Computed properties of IrSi4O10 (P4/ncc)

This crystal was built from CoSi4O10 (P4/ncc) by replacing Co by Ir.

VASP relaxed the cell in HSE06+D3, with PBE PAW potentials (O, Si, Ir), a 520 eV cutoff, Gaussian smearing of 0.02 eV, 25% exact exchange screened at 0.2 1/Å, and energies, forces and stresses corrected to twice the k-points along each axis by r2SCAN's change. A copy was also relaxed with r2SCAN+D3(BJ) (our DFT code) and the machine-learned potential PET-OMat-S+D3(BJ).

Computing times, on virtual CPUs of a shared AMD EPYC server
Method | k-points | One run
HSE06+D3 (VASP) | 2×2×1 | not given
r2SCAN+D3(BJ) (our DFT code) | 3×3×2 | 3 min on 4 CPUs
r2SCAN+rVV10 (our DFT code) | 3×3×2 | 53 s on 6 CPUs
DD-r2SCANH (our DFT code) | 2×2×1 | 2.2 min on 6 CPUs
PET-OMat-S+D3(BJ) | n/a | under 1 s on 1 CPU
One run is the wall time to compute the 60-atom cell from scratch, at fixed geometry with those k-points, plus any analysis of its bands, orbitals and charges, which differs between methods. One run of DD-r2SCANH (our DFT code) leaves out the run for its permittivity. Semilocal runs correct the energies, forces and stresses of HSE06+D3 (VASP) for a coarse k-mesh, and a single run's time leaves them out.

Spin-orbit coupling is left out of the properties listed below, though the crystal holds Ir. HSE06+D3 (VASP): In tests on layered crystals, this functional mostly had a layer's own lattice within 1%, but put the layers 2 to 3% too far apart. The HSE06+D3 k-mesh is coarse, which can put its gap about 0.05 eV off. Bulk IrSi4O10 was computed with parallel spins. At its relaxed geometry under rVV10, the lower of two antiparallel starts ends within 15 meV per magnetic atom, so the true order is left open. That test may not hold for HSE06+D3, which finds much larger moments.

Method | Band gap (eV) | Formation energy (eV/atom) | Spin moment per atom (μB) | Volume per atom (Å³)
HSE06+D3 | 2.65 | n/a | 0.20 | 14.12
r2SCAN+D3(BJ) | 1.27 | −2.423 | 0.20 | 13.67
PET-OMat-S+D3(BJ) | n/a | n/a | n/a | 14.43

In HSE06+D3 the valence edge is mainly O p and Ir d; the conduction edge is mainly Ir d and O p. The hybrid DD-r2SCANH in our DFT code disagrees on the band gap, giving 4.71 eV.

At 0 K, rVV10 in our DFT code finds it unstable, with imaginary vibration at the zone centre (down to 45i cm⁻¹).

Tetragonal, P4/ncc (No. 130, origin choice 1), with a = 7.397 Å, c = 15.479 Å
O 16g (0.388, 0.228, 0.0896), 16g (0.041, 0.252, 0.1311), 8f (0.291, 0.291, 1/4)
Si 16g (0.241, 0.327, 0.1505)
Ir 4c (1/2, 0, 0.0847)